Relaxed structures from a DFT study of Ga on Al's site in Y3Al5O12 (Ia-3d)

They can include metastable forms and reference structures, such as a clean host or a free molecule. Learned potentials proposed many of the starting structures, and made any amorphous part.

A periodic cell (Al19GaO48Y12, charge +2), relaxed in DD-RSH-CAM:
80
Lattice="6.0052 6.0052 -6.0052 6.0052 6.0052 6.0052 6.0052 -6.0052 -6.0052" pbc="T T T"
O 11.661 0.607 -10.206
Al 10.51 0.013 -9.011
Al 9.025 3.018 -8.981
O 13.286 2.415 -8.67
O 9.364 1.211 -8.413
Al 12.029 3.007 -7.512
O 8.428 3.377 -7.196
O 7.838 -0.382 -6.508
O 6.601 -4.171 -6.377
O 11.431 1.77 -6.408
O 12.538 4.227 -6.312
Al 5.997 -5.994 -5.996
Al 9.046 -1.518 -5.96
Al 11.998 -0.011 -6.013
Y 9.012 1.505 -5.989
Al 9.022 4.52 -5.973
Y 15.019 4.511 -5.957
Al 6.089 0.035 -5.932
O 6.627 1.81 -5.584
O 10.245 -0.366 -5.386
O 7.802 5.683 -5.389
O 13.742 6.341 -5.385
O 14.424 2.637 -4.809
O 9.613 3.384 -4.759
O 8.524 -2.733 -4.742
Y 5.996 -3.018 -4.514
Y 12.017 2.861 -4.535
Al 5.986 3.017 -4.5
O 6.37 -0.633 -4.219
O 12.378 0.604 -4.205
O 11.318 5.703 -4.198
O 10.127 6.545 -3.962
O 8.642 1.208 -3.608
O 15.372 4.826 -3.615
O 4.773 2.426 -3.373
O 7.203 3.603 -3.375
O 13.219 8.434 -3.376
Y 4.482 0.02 -3.045
Al 7.484 0.039 -3.026
Y 10.52 0.038 -2.972
Al 8.958 2.934 -2.981
Al 15.012 3.04 -3.028
Y 7.469 5.926 -3.009
Y 13.564 6.1 -3.033
Al 8.969 -2.768 -2.927
O 4.824 -2.43 -2.655
O 13.146 3.688 -2.731
O 10.792 2.4 -2.641
O 8.618 -1.122 -2.36
O 2.607 1.249 -2.427
Ga 10.639 5.608 -2.375
O 9.179 4.668 -2.227
O 6.339 0.604 -1.846
O 5.653 5.401 -1.821
O 11.832 6.68 -1.67
Y 5.989 3.028 -1.519
Al 12.027 3.003 -1.538
Y 12.055 9.044 -1.485
O 9.564 8.614 -1.264
O 8.345 2.566 -1.183
O 3.55 3.393 -1.234
O 4.197 -0.356 -0.66
O 10.205 0.364 -0.555
O 7.774 6.373 -0.591
O 11.389 4.297 -0.53
Al 5.978 0.055 -0.126
Y 3.013 1.49 -0.127
Al 8.978 1.48 0.027
Al 8.997 7.495 -0.01
Y 8.879 4.463 0.097
O 5.428 1.83 0.277
O 6.569 4.221 0.385
O 11.409 10.225 0.362
O 10.212 6.35 0.558
O 9.603 2.628 1.22
Al 5.965 2.985 1.503
O 8.641 4.802 2.437
O 4.767 3.576 2.672
Al 7.501 6.009 3.018
O 6.364 5.439 4.227

A periodic cell (Al19GaO48Y12), relaxed in DD-RSH-CAM:
80
Lattice="6.0052 6.0052 -6.0052 6.0052 6.0052 6.0052 6.0052 -6.0052 -6.0052" pbc="T T T"
O 11.645 0.582 -10.213
Al 10.511 -0.003 -9.002
Al 9.011 3.002 -9.004
O 13.209 2.416 -8.644
O 9.376 1.209 -8.417
Al 12.005 3 -7.504
O 8.423 3.36 -7.208
O 7.812 -0.362 -6.583
O 6.593 -4.214 -6.36
O 11.418 1.794 -6.36
O 12.61 4.205 -6.376
Al 9.016 -1.501 -5.999
Al 6.019 0 -5.987
Y 9.011 1.501 -5.995
Al 9.007 4.5 -5.999
Y 15.016 4.498 -6.005
Al 6.006 6 -6.001
O 6.605 1.794 -5.623
O 10.224 -0.363 -5.406
O 7.794 5.634 -5.414
O 13.817 6.361 -5.416
O 8.412 -2.629 -4.794
O 14.428 2.639 -4.791
O 9.593 3.37 -4.781
Y 6.005 -3.001 -4.501
Al 6 2.999 -4.495
Y 12.022 2.999 -4.5
O 6.369 -0.591 -4.204
O 12.376 0.587 -4.205
O 11.706 5.372 -4.236
O 8.648 1.203 -3.585
O 15.381 4.79 -3.582
O 9.315 7.24 -3.627
O 4.793 2.406 -3.357
O 7.204 3.583 -3.355
O 13.227 8.419 -3.365
Al 8.998 -2.994 -3.001
Y 4.502 -0.003 -2.997
Al 7.508 -0.003 -2.997
Y 10.514 -0.003 -2.997
Al 3.005 2.998 -2.995
Al 8.998 2.986 -2.993
Y 7.491 6.002 -2.997
Ga 10.511 6.002 -2.997
Y 13.53 6.002 -2.997
O 4.793 -2.413 -2.636
O 10.803 2.416 -2.635
O 13.227 3.585 -2.629
O 8.648 -1.21 -2.409
O 2.64 1.205 -2.408
O 9.316 4.763 -2.367
O 6.368 0.584 -1.79
O 5.64 5.417 -1.786
O 11.706 6.632 -1.758
Y 6.005 2.995 -1.493
Al 12.014 3 -1.496
Y 12.022 9.005 -1.493
O 8.411 2.622 -1.2
O 3.598 3.361 -1.199
O 9.592 8.633 -1.213
O 4.213 -0.366 -0.578
O 10.224 0.357 -0.588
O 7.794 6.37 -0.58
O 11.429 4.217 -0.365
Al 6.018 -0.007 -0.007
Y 2.995 1.5 0.006
Al 9.016 1.495 0.005
Y 9 4.499 0.006
Al 6.006 6.004 0.008
Al 9.007 7.503 0.005
O 5.423 1.781 0.376
O 6.593 4.208 0.367
O 11.417 10.209 0.367
O 10.218 6.364 0.589
O 9.604 2.638 1.211
Al 6.009 2.999 1.507
O 8.645 4.794 2.419
O 4.798 3.583 2.646
Al 7.508 6.002 3.008
O 6.371 5.412 4.216

A periodic cell (Al19GaO48Y12, charge -2), relaxed in DD-RSH-CAM:
80
Lattice="6.0052 6.0052 -6.0052 6.0052 6.0052 6.0052 6.0052 -6.0052 -6.0052" pbc="T T T"
O 11.66 0.559 -10.229
Al 10.534 -0.009 -9.005
O 13.197 2.459 -8.636
O 9.403 1.202 -8.426
Al 11.999 3.006 -7.502
O 8.466 3.347 -7.198
O 7.858 -0.357 -6.555
O 6.6 -4.219 -6.383
O 12.618 4.214 -6.403
O 11.417 1.817 -6.35
Al 9.052 -1.487 -6.002
Al 6.054 -0.028 -5.955
Y 9.017 1.508 -5.993
Al 9.015 4.493 -5.997
Y 15.014 4.494 -6.03
O 6.628 1.794 -5.605
O 7.778 5.599 -5.452
O 10.244 -0.336 -5.424
O 13.819 6.362 -5.414
O 8.383 -2.578 -4.818
O 14.435 2.655 -4.812
O 9.591 3.368 -4.772
Y 5.998 -3.052 -4.499
Al 5.985 2.998 -4.522
Y 11.966 3.068 -4.494
O 11.687 5.335 -4.305
O 6.376 -0.583 -4.195
O 12.38 0.589 -4.203
O 9.127 7.284 -3.746
O 8.661 1.206 -3.59
O 15.392 4.794 -3.595
O 4.781 2.414 -3.371
O 7.181 3.565 -3.386
O 13.354 8.556 -3.368
Ga 10.883 6.79 -3.323
Al 3.04 -2.959 -2.994
Al 8.952 -2.945 -3.045
Y 4.501 0.028 -3.023
Al 7.513 0.017 -3
Y 10.524 -0.004 -3.001
Al 8.997 3.025 -2.965
Al 15.014 3.016 -3.013
Y 7.583 5.933 -2.987
Y 13.518 6.016 -2.991
O 4.803 -2.404 -2.643
O 10.803 2.43 -2.618
O 13.227 3.602 -2.637
O 8.622 -1.191 -2.385
O 2.626 1.233 -2.428
O 9.208 4.708 -2.282
O 6.367 0.575 -1.807
O 5.654 5.41 -1.781
O 11.79 6.513 -1.627
Y 11.991 8.888 -1.567
Y 6.014 3.022 -1.487
Al 12.014 3.025 -1.496
O 9.579 8.604 -1.253
O 8.38 2.558 -1.193
O 3.586 3.383 -1.22
O 4.192 -0.374 -0.617
O 10.226 0.35 -0.583
O 7.783 6.369 -0.546
O 11.451 4.184 -0.309
Y 9.04 4.496 -0.077
Al 6.006 -0.019 -0.038
Y 2.951 1.507 -0.042
Al 9.023 1.489 0.021
Al 6.02 5.975 0.033
Al 9.009 7.495 0
Al 12.016 11.97 -0.015
O 5.366 1.78 0.239
O 11.383 10.181 0.325
O 6.556 4.158 0.395
O 10.219 6.377 0.616
O 9.652 2.641 1.189
Al 5.944 2.874 1.576
O 8.693 4.837 2.435
O 4.738 3.77 2.6
Al 7.513 6 2.998
O 6.384 5.431 4.212

A periodic cell (Al19GaO48Y12, charge +1, net moment 1 μB), relaxed in DD-RSH-CAM:
80
Lattice="6.0052 6.0052 -6.0052 6.0052 6.0052 6.0052 6.0052 -6.0052 -6.0052" pbc="T T T"
Al 12.007 0.002 -12.007
O 11.641 0.581 -10.219
Al 10.51 0.009 -8.998
O 13.235 2.437 -8.646
O 9.379 1.219 -8.413
Al 12.021 3.008 -7.501
O 8.431 3.365 -7.208
O 7.8 -0.345 -6.617
O 6.595 -4.214 -6.368
O 11.431 1.798 -6.361
O 12.618 4.218 -6.364
Al 9.011 -1.485 -6.038
Al 6.02 0.01 -5.973
Y 9.021 1.505 -5.988
Al 9.01 4.5 -5.988
Y 14.988 4.591 -5.928
O 6.612 1.803 -5.623
O 10.213 -0.364 -5.41
O 7.782 5.623 -5.418
O 13.826 6.381 -5.406
O 8.398 -2.61 -4.839
O 14.445 2.673 -4.838
O 9.596 3.364 -4.777
Y 5.993 -3 -4.512
Al 5.988 3.003 -4.499
Y 11.991 3.01 -4.497
O 6.389 -0.601 -4.197
O 12.382 0.589 -4.205
O 11.712 5.386 -4.222
O 8.657 1.18 -3.567
O 15.369 4.811 -3.588
O 9.299 7.254 -3.641
O 4.784 2.415 -3.363
O 7.202 3.582 -3.364
O 13.24 8.417 -3.378
Al 8.969 -2.971 -3.141
Al 3.023 -3.005 -3.006
Y 4.514 -0.022 -2.982
Al 7.521 -0.028 -2.977
Y 10.524 0 -2.991
Al 3.013 3.009 -2.988
Al 8.995 2.983 -2.991
Y 7.481 5.987 -3.01
Ga 10.501 6.014 -3
Y 13.52 6.022 -2.969
O 4.805 -2.412 -2.636
O 10.798 2.416 -2.631
O 13.232 3.578 -2.644
O 8.672 -1.262 -2.372
O 2.647 1.209 -2.432
O 9.309 4.769 -2.371
O 6.378 0.569 -1.78
O 5.638 5.417 -1.786
O 11.638 6.703 -1.738
Y 6.003 2.996 -1.495
Al 12.017 3.001 -1.504
Y 12.144 9.052 -1.495
O 8.405 2.629 -1.201
O 3.595 3.367 -1.217
O 9.63 8.45 -1.228
O 4.206 -0.365 -0.573
O 10.22 0.369 -0.588
O 7.786 6.341 -0.558
O 11.435 4.229 -0.379
Al 6.004 0.002 -0.002
Y 2.978 1.495 -0.031
Al 9.023 1.515 0
Y 8.995 4.472 -0.002
Al 5.995 5.995 0.01
Al 8.96 7.407 0.129
O 11.375 10.199 0.345
O 5.413 1.777 0.371
O 6.576 4.2 0.373
O 10.221 6.337 0.637
O 9.621 2.644 1.206
Al 5.998 2.985 1.507
O 8.647 4.785 2.423
O 4.787 3.551 2.67
Al 7.515 5.998 3.004
O 6.378 5.414 4.216
